Relaxed structures: CaGaSiH

Biaxial strain was applied to CaGaSiH in the (0001) plane. Positive strain is tensile. The atoms and the rest of the lattice relaxed, so that the only stress is the imposed one.

CaGaSiH (P3m1), -3% biaxial strain in the (0001) plane, relaxed in PBEsol (Quantum ESPRESSO) (doubtful):
{"group": "P3m1", "cell": {"a": 3.932, "c": 4.716}, "sites": [["Ca", "1b", "1/3", "2/3", 0.996], ["Ga", "1a", 0, 0, 0.5589], ["H", "1a", 0, 0, 0.9301], ["Si", "1c", "2/3", "1/3", 0.4305]]}

CaGaSiH (P3m1), -3% biaxial strain in the (0001) plane, relaxed in r2SCAN (VASP):
{"group": "P3m1", "cell": {"a": 3.946, "c": 4.853}, "sites": [["Ca", "1b", "1/3", "2/3", 0.001], ["Ga", "1a", 0, 0, 0.5603], ["H", "1a", 0, 0, 0.9184], ["Si", "1c", "2/3", "1/3", 0.4359]]}

CaGaSiH (P3m1), -1.5% biaxial strain in the (0001) plane, relaxed in PBEsol (Quantum ESPRESSO) (doubtful):
{"group": "P3m1", "cell": {"a": 3.993, "c": 4.664}, "sites": [["Ca", "1b", "1/3", "2/3", 0.9955], ["Ga", "1a", 0, 0, 0.5564], ["H", "1a", 0, 0, 0.9317], ["Si", "1c", "2/3", "1/3", 0.4318]]}

CaGaSiH (P3m1), -1.5% biaxial strain in the (0001) plane, relaxed in r2SCAN (VASP):
{"group": "P3m1", "cell": {"a": 4.007, "c": 4.807}, "sites": [["Ca", "1b", "1/3", "2/3", 0.0003], ["Ga", "1a", 0, 0, 0.5586], ["H", "1a", 0, 0, 0.9196], ["Si", "1c", "2/3", "1/3", 0.4369]]}

CaGaSiH (P3m1), +1.5% biaxial strain in the (0001) plane, relaxed in PBEsol (Quantum ESPRESSO) (doubtful):
{"group": "P3m1", "cell": {"a": 4.114, "c": 4.569}, "sites": [["Ca", "1b", "1/3", "2/3", 0.9956], ["Ga", "1a", 0, 0, 0.5521], ["H", "1a", 0, 0, 0.9346], ["Si", "1c", "2/3", "1/3", 0.4332]]}

CaGaSiH (P3m1), +1.5% biaxial strain in the (0001) plane, relaxed in r2SCAN (VASP):
{"group": "P3m1", "cell": {"a": 4.129, "c": 4.726}, "sites": [["Ca", "1b", "1/3", "2/3", 0.0005], ["Ga", "1a", 0, 0, 0.5557], ["H", "1a", 0, 0, 0.9214], ["Si", "1c", "2/3", "1/3", 0.4379]]}

CaGaSiH (P3m1), +3% biaxial strain in the (0001) plane, relaxed in PBEsol (Quantum ESPRESSO) (doubtful):
{"group": "P3m1", "cell": {"a": 4.175, "c": 4.523}, "sites": [["Ca", "1b", "1/3", "2/3", 0.9956], ["Ga", "1a", 0, 0, 0.5504], ["H", "1a", 0, 0, 0.9362], ["Si", "1c", "2/3", "1/3", 0.4333]]}

CaGaSiH (P3m1), +3% biaxial strain in the (0001) plane, relaxed in r2SCAN (VASP):
{"group": "P3m1", "cell": {"a": 4.19, "c": 4.688}, "sites": [["Ca", "1b", "1/3", "2/3", 0.0008], ["Ga", "1a", 0, 0, 0.5547], ["H", "1a", 0, 0, 0.9224], ["Si", "1c", "2/3", "1/3", 0.4377]]}

CaGaSiH (P3m1), +3% biaxial strain in the (0001) plane, other dimensions held, relaxed in PBEsol (Quantum ESPRESSO) (doubtful):
{"group": "P3m1", "cell": {"a": 4.175, "c": 4.615}, "sites": [["Ca", "1b", "1/3", "2/3", 0.9972], ["Ga", "1a", 0, 0, 0.5525], ["H", "1a", 0, 0, 0.9317], ["Si", "1c", "2/3", "1/3", 0.4341]]}

CaGaSiH (P3m1), +3% biaxial strain in the (0001) plane, other dimensions held, relaxed in r2SCAN (VASP):
{"group": "P3m1", "cell": {"a": 4.19, "c": 4.764}, "sites": [["Ca", "1b", "1/3", "2/3", 0.0016], ["Ga", "1a", 0, 0, 0.5559], ["H", "1a", 0, 0, 0.9194], ["Si", "1c", "2/3", "1/3", 0.4385]]}
